HgPbSe (P3m1)

HgPbSe was modelled from HgSnSe (P3m1) by replacing Sn by Pb.

Structure relaxed by PBEsol in the program VASP. Relaxed separately: r2SCAN (VASP) and OFR2 (VASP).

Computing times, on virtual CPUs of a shared Intel Xeon server
Method | k-points | One run
PBEsol (VASP) | 11×11×8 | 52 s on 1 CPU
r2SCAN (VASP) | 11×11×8 | 1.9 min on 1 CPU
OFR2 (VASP) | 11×11×8 | 62 s on 1 CPU
HSE06 (VASP) | 10×10×8 | 8 min on 16 CPUs
RPA@r2SCAN (VASP) | n/a | 42 min on 16 CPUs
One run is the wall time to compute the 3-atom cell from scratch, at fixed geometry with those k-points, plus any analysis of its bands, orbitals and charges, which differs between methods. HSE06 (VASP) takes its exact exchange from every second k-point along each axis. The RPA's time for a cell covers about twenty starts of its program, on the primitive cell and several k-meshes, which count as one run.

Spin-orbit coupling is left out of the properties listed below, though the crystal holds Hg and Pb. OFR2 is an orbital-free form of r2SCAN, made for metals, which takes the density's Laplacian in place of the kinetic energy density. OFR2 typically makes a semiconductor's gap 1.0 eV too narrow.

The crystal is trigonal, P3m1 (No. 156), with a = 4.300 Å, c = 5.307 Å. Its sites are Se 1c (2/3, 1/3, 0.640); Pb 1b (1/3, 2/3, 0.351); Hg 1a (0, 0, 0.976).

Property | PBEsol | r2SCAN | OFR2
Band gap (eV) | 0.00 | 0.52 | 0.16
Formation energy (eV/atom) | −0.242 | −0.345 | −0.309
Volume per atom (Å³) | 28.32 | 31.13 | 29.14
Bulk modulus (GPa) | 24 | 21 | n/a
Harmonic-mean electron mass (m_e) | n/a | 0.213 | n/a
Harmonic-mean hole mass (m_e) | n/a | 0.64 | n/a
Shear modulus (GPa) | 12 | 8 | n/a
Debye temperature from elasticity (K) | 122 | 103 | n/a
Highest TO phonon at Γ (cm⁻¹) | 104 | 132 | n/a

It has no band gap in PBEsol. It has none in HSE06 either. Local-orbital LDA in the program SIESTA disagrees on the volume per atom, giving 26.07 Å³. The hybrid revPBE0 in the program VASP has no result, as it relaxes the crystal to another structure. The machine-learned potential PET-MAD-S 1.6 has no result, as it relaxes the parent to another structure.

At 0 K, PBEsol finds no imaginary vibration at the zone centre. The RPA's numerical error is about 5 meV per atom in a crystal with a clear gap and 15 in one without, or at times three times that, so it doesn't resolve smaller differences. In RPA@r2SCAN (VASP), at the PBEsol geometry and so with some strain energy, this crystal's formation energy from the elements is −0.270 eV/atom.